Relaxed structures: Cu4InGa3O8

Shear strain was applied to Cu4InGa3O8 between [11-20] and [0001]. The strain is the decrease of the right angle between them, in hundredths of a radian. Only the atoms relaxed in the strained cells.

Cu4InGa3O8 (P-3m1), +0.75% shear strain between [11-20] and [0001], relaxed in PBEsol:
{"group": "P-1", "cell": {"a": 3.05, "b": 3.05, "c": 22.959, "alpha": 90.21, "beta": 90.21, "gamma": 120.0}, "sites": [["Cu", "2i", 0.3332, 0.6665, 0.8772], ["Cu", "2i", 0.3337, 0.667, 0.3683], ["Ga", "1a", 0, 0, 0], ["Ga", "2i", 0.0004, 0.0004, 0.2455], ["In", "1b", 0, 0, 0.5], ["O", "2i", 0.3308, 0.6641, 0.448], ["O", "2i", 0.3313, 0.6646, 0.9572], ["O", "2i", 0.335, 0.6683, 0.7973], ["O", "2i", 0.3358, 0.6691, 0.2883]]}

Cu4InGa3O8 (P-3m1), +1.5% shear strain between [11-20] and [0001], relaxed in PBEsol:
{"group": "P-1", "cell": {"a": 3.05, "b": 3.05, "c": 22.959, "alpha": 90.43, "beta": 90.43, "gamma": 120.0}, "sites": [["Cu", "2i", 0.333, 0.6663, 0.8772], ["Cu", "2i", 0.334, 0.6674, 0.3683], ["Ga", "1a", 0, 0, 0], ["Ga", "2i", 0.0007, 0.0007, 0.2455], ["In", "1b", 0, 0, 0.5], ["O", "2i", 0.3282, 0.6615, 0.448], ["O", "2i", 0.3292, 0.6626, 0.9572], ["O", "2i", 0.3367, 0.67, 0.7973], ["O", "2i", 0.3382, 0.6715, 0.2883]]}

Cu4InGa3O8 (P-3m1), +2.25% shear strain between [11-20] and [0001], relaxed in PBEsol:
{"group": "P-1", "cell": {"a": 3.05, "b": 3.05, "c": 22.96, "alpha": 90.64, "beta": 90.64, "gamma": 120.0}, "sites": [["Cu", "2i", 0.3328, 0.6662, 0.8772], ["Cu", "2i", 0.3343, 0.6677, 0.3683], ["Ga", "1a", 0, 0, 0], ["Ga", "2i", 0.0011, 0.0011, 0.2455], ["In", "1b", 0, 0, 0.5], ["O", "2i", 0.3257, 0.659, 0.448], ["O", "2i", 0.3272, 0.6606, 0.9572], ["O", "2i", 0.3384, 0.6717, 0.7973], ["O", "2i", 0.3406, 0.674, 0.2883]]}
